Relaxed structures: BaSnO3

Biaxial strain was applied to BaSnO3 in the (110) plane. Positive strain is tensile. The atoms and the rest of the lattice relaxed, so that the only stress is the imposed one.

BaSnO3 (Pm-3m), -2.4% biaxial strain in the (110) plane, relaxed in PBE (GPAW):
{"group": "Cmmm", "cell": {"a": 5.762, "b": 5.99, "c": 4.074}, "sites": [["Ba", "2a", 0, 0, 0], ["O", "2b", 0, 0.5, 0], ["O", "4f", 0.25, 0.25, 0.5], ["Sn", "2c", 0, 0.5, 0.5]]}

BaSnO3 (Pm-3m), -1.2% biaxial strain in the (110) plane, relaxed in PBE (GPAW):
{"group": "Cmmm", "cell": {"a": 5.833, "b": 5.946, "c": 4.124}, "sites": [["Ba", "2a", 0, 0, 0], ["O", "2b", 0, 0.5, 0], ["O", "4f", 0.25, 0.25, 0.5], ["Sn", "2c", 0, 0.5, 0.5]]}

BaSnO3 (Pm-3m), +1.2% biaxial strain in the (110) plane, relaxed in PBE (GPAW):
{"group": "Cmmm", "cell": {"a": 5.863, "b": 5.974, "c": 4.225}, "sites": [["Ba", "2b", 0, 0.5, 0], ["O", "2a", 0, 0, 0], ["O", "4f", 0.25, 0.25, 0.5], ["Sn", "2d", 0, 0, 0.5]]}

BaSnO3 (Pm-3m), +2.4% biaxial strain in the (110) plane, relaxed in PBE (GPAW):
{"group": "Cmmm", "cell": {"a": 5.825, "b": 6.045, "c": 4.275}, "sites": [["Ba", "2b", 0, 0.5, 0], ["O", "2a", 0, 0, 0], ["O", "4f", 0.25, 0.25, 0.5], ["Sn", "2d", 0, 0, 0.5]]}

BaSnO3 (Pm-3m), +2.4% biaxial strain in the (110) plane, other dimensions held, relaxed in PBE (GPAW):
{"group": "Cmmm", "cell": {"a": 5.904, "b": 6.045, "c": 4.275}, "sites": [["Ba", "2b", 0, 0.5, 0], ["O", "2a", 0, 0, 0], ["O", "4f", 0.25, 0.25, 0.5], ["Sn", "2d", 0, 0, 0.5]]}
